Relaxed structures: HfMoSb

One point defect at a time was put into HfMoSb: Hf-on-Mo antisite; Mo-on-Sb antisite; Mo-on-Hf antisite. The perfect cell has 30 atoms. Its lattice was held, and the atoms relaxed.

HfMoSb (I4/mmm), relaxed in PBEsol:
{"group": "I4/mmm", "cell": {"a": 4.303, "c": 13.245}, "sites": [["Hf", "4e", 0, 0, 0.1345], ["Mo", "4c", 0, 0.5, 0], ["Sb", "4e", 0, 0, 0.3617]]}

A neutral Hf-on-Mo antisite in HfMoSb (I4/mmm), 30-atom cell, relaxed in r2SCAN:
{"group": "C2/m", "cell": {"a": 13.818, "b": 13.261, "c": 9.771, "beta": 135.0}, "sites": [["Hf", "2d", 0, 0.5, 0.5], ["Hf", "4g", 0, 0.3674, 0], ["Hf", "8j", 0.1024, 0.1313, 0.4009], ["Hf", "8j", 0.2112, 0.3636, 0.8187], ["Mo", "2c", 0, 0, 0.5], ["Mo", "4i", 0.0966, 0, 0.8944], ["Mo", "4i", 0.1019, 0.5, 0.9011], ["Mo", "4i", 0.1969, 0.5, 0.2994], ["Mo", "4i", 0.2021, 0, 0.2983], ["Sb", "4g", 0, 0.1382, 0], ["Sb", "8j", 0.0993, 0.3565, 0.3991], ["Sb", "8j", 0.1993, 0.1372, 0.796]]}

A neutral Hf-on-Mo antisite in HfMoSb (I4/mmm), 30-atom cell, relaxed in PBEsol:
{"group": "C2/m", "cell": {"a": 13.608, "b": 13.245, "c": 9.623, "beta": 135.0}, "sites": [["Hf", "2d", 0, 0.5, 0.5], ["Hf", "4g", 0, 0.3644, 0], ["Hf", "8j", 0.1011, 0.1337, 0.3991], ["Hf", "8j", 0.2097, 0.3601, 0.8171], ["Mo", "2c", 0, 0, 0.5], ["Mo", "4i", 0.098, 0, 0.8963], ["Mo", "4i", 0.1013, 0.5, 0.9001], ["Mo", "4i", 0.1969, 0.5, 0.2999], ["Mo", "4i", 0.2025, 0, 0.2987], ["Sb", "4g", 0, 0.138, 0], ["Sb", "8j", 0.0998, 0.3563, 0.3995], ["Sb", "8j", 0.1994, 0.1369, 0.7957]]}

A neutral Mo-on-Sb antisite in HfMoSb (I4/mmm), 30-atom cell, relaxed in r2SCAN:
{"group": "I4", "cell": {"a": 9.771, "c": 13.261}, "sites": [["Hf", "2a", 0, 0, 0.2574], ["Hf", "2a", 0, 0, 0.533], ["Hf", "8c", 0.0994, 0.6989, 0.7698], ["Hf", "8c", 0.1, 0.6993, 0.0349], ["Mo", "2a", 0, 0, 0.0011], ["Mo", "4b", 0, 0.5, 0.401], ["Mo", "8c", 0.0981, 0.1985, 0.3992], ["Mo", "8c", 0.1017, 0.2012, 0.9045], ["Sb", "2a", 0, 0, 0.7635], ["Sb", "8c", 0.0994, 0.7016, 0.5404], ["Sb", "8c", 0.1003, 0.7004, 0.2619]]}

A neutral Mo-on-Sb antisite in HfMoSb (I4/mmm), 30-atom cell, relaxed in PBEsol:
{"group": "I4", "cell": {"a": 9.623, "c": 13.245}, "sites": [["Hf", "2a", 0, 0, 0.254], ["Hf", "2a", 0, 0, 0.5363], ["Hf", "8c", 0.0995, 0.6997, 0.0376], ["Hf", "8c", 0.0995, 0.6992, 0.7671], ["Mo", "2a", 0, 0, 0.0037], ["Mo", "4b", 0, 0.5, 0.4009], ["Mo", "8c", 0.098, 0.1981, 0.3992], ["Mo", "8c", 0.1019, 0.2013, 0.904], ["Sb", "2a", 0, 0, 0.7634], ["Sb", "8c", 0.0994, 0.7016, 0.5404], ["Sb", "8c", 0.0999, 0.7005, 0.2618]]}

A neutral Mo-on-Hf antisite in HfMoSb (I4/mmm), 30-atom cell, relaxed in r2SCAN:
{"group": "I4", "cell": {"a": 9.771, "c": 13.261}, "sites": [["Hf", "2a", 0, 0, 0.5363], ["Hf", "8c", 0.0991, 0.6993, 0.0309], ["Hf", "8c", 0.1004, 0.701, 0.7693], ["Mo", "2a", 0, 0, 0.2774], ["Mo", "4b", 0, 0.5, 0.3991], ["Mo", "8c", 0.0965, 0.1921, 0.3972], ["Mo", "8c", 0.1007, 0.201, 0.9007], ["Sb", "2a", 0, 0, 0.0436], ["Sb", "2a", 0, 0, 0.7643], ["Sb", "8c", 0.099, 0.7011, 0.2586], ["Sb", "8c", 0.0991, 0.7013, 0.5382]]}

A neutral Mo-on-Hf antisite in HfMoSb (I4/mmm), 30-atom cell, relaxed in PBEsol:
{"group": "I4", "cell": {"a": 9.623, "c": 13.245}, "sites": [["Hf", "2a", 0, 0, 0.539], ["Hf", "8c", 0.0982, 0.699, 0.0338], ["Hf", "8c", 0.0995, 0.7012, 0.7662], ["Mo", "2a", 0, 0, 0.2752], ["Mo", "4b", 0, 0.5, 0.3988], ["Mo", "8c", 0.0967, 0.1927, 0.3975], ["Mo", "8c", 0.1012, 0.2008, 0.9007], ["Sb", "2a", 0, 0, 0.0438], ["Sb", "2a", 0, 0, 0.7645], ["Sb", "8c", 0.0989, 0.7021, 0.2587], ["Sb", "8c", 0.0993, 0.7015, 0.5381]]}
